Relaxed structures: PtPdNi2Si4

Biaxial strain was applied to PtPdNi2Si4 in the (100) plane. Positive strain is tensile. Indices refer to the conventional cell of the ordered crystal (Pm). The atoms and the rest of the lattice relaxed, so that the only stress is the imposed one.

PtPdNi2Si4 (Pm), -2% biaxial strain in the (100) plane, relaxed in PBE (VASP):
{"group": "Pm", "cell": {"a": 5.519, "b": 3.38, "c": 5.758, "beta": 90.06}, "sites": [["Ni", "1a", 0.0065, 0, 0.8051], ["Ni", "1a", 0.5059, 0, 0.6952], ["Pd", "1b", 0.4973, 0.5, 0.3192], ["Pt", "1b", 0.998, 0.5, 0.1823], ["Si", "1a", 0.1742, 0, 0.4415], ["Si", "1a", 0.6783, 0, 0.0586], ["Si", "1b", 0.3194, 0.5, 0.899], ["Si", "1b", 0.8204, 0.5, 0.5992]]}

PtPdNi2Si4 (Pm), -1% biaxial strain in the (100) plane, relaxed in PBE (VASP):
{"group": "Pm", "cell": {"a": 5.456, "b": 3.414, "c": 5.817, "beta": 90.06}, "sites": [["Ni", "1a", 0.0065, 0, 0.804], ["Ni", "1a", 0.5055, 0, 0.6962], ["Pd", "1b", 0.498, 0.5, 0.319], ["Pt", "1b", 0.9984, 0.5, 0.1825], ["Si", "1a", 0.1738, 0, 0.4403], ["Si", "1a", 0.678, 0, 0.0592], ["Si", "1b", 0.3197, 0.5, 0.8987], ["Si", "1b", 0.8202, 0.5, 0.6001]]}

PtPdNi2Si4 (Pm), +1% biaxial strain in the (100) plane, relaxed in PBE (VASP):
{"group": "Pm", "cell": {"a": 5.366, "b": 3.483, "c": 5.935, "beta": 90.08}, "sites": [["Ni", "1a", 0.0065, 0, 0.8015], ["Ni", "1a", 0.5049, 0, 0.6986], ["Pd", "1b", 0.4991, 0.5, 0.3184], ["Pt", "1b", 0.9994, 0.5, 0.1833], ["Si", "1a", 0.1739, 0, 0.4385], ["Si", "1a", 0.6792, 0, 0.0602], ["Si", "1b", 0.3184, 0.5, 0.8976], ["Si", "1b", 0.8186, 0.5, 0.6019]]}

PtPdNi2Si4 (Pm), +2% biaxial strain in the (100) plane, relaxed in PBE (VASP):
{"group": "Pm", "cell": {"a": 5.325, "b": 3.518, "c": 5.994, "beta": 90.11}, "sites": [["Ni", "1a", 0.0065, 0, 0.7998], ["Ni", "1a", 0.5047, 0, 0.7002], ["Pd", "1b", 0.4996, 0.5, 0.318], ["Pt", "1b", 0.9999, 0.5, 0.1836], ["Si", "1a", 0.1742, 0, 0.4376], ["Si", "1a", 0.6803, 0, 0.0607], ["Si", "1b", 0.3174, 0.5, 0.897], ["Si", "1b", 0.8173, 0.5, 0.603]]}

PtPdNi2Si4 (Pm), +2% biaxial strain in the (100) plane, other dimensions held, relaxed in PBE (VASP):
{"group": "Pm", "cell": {"a": 5.408, "b": 3.518, "c": 5.994, "beta": 90.07}, "sites": [["Ni", "1a", 0.0051, 0, 0.7992], ["Ni", "1a", 0.503, 0, 0.701], ["Pd", "1b", 0.5003, 0.5, 0.3176], ["Pt", "1b", 0.0007, 0.5, 0.1841], ["Si", "1a", 0.1752, 0, 0.4376], ["Si", "1a", 0.6819, 0, 0.0607], ["Si", "1b", 0.3167, 0.5, 0.8985], ["Si", "1b", 0.817, 0.5, 0.6013]]}
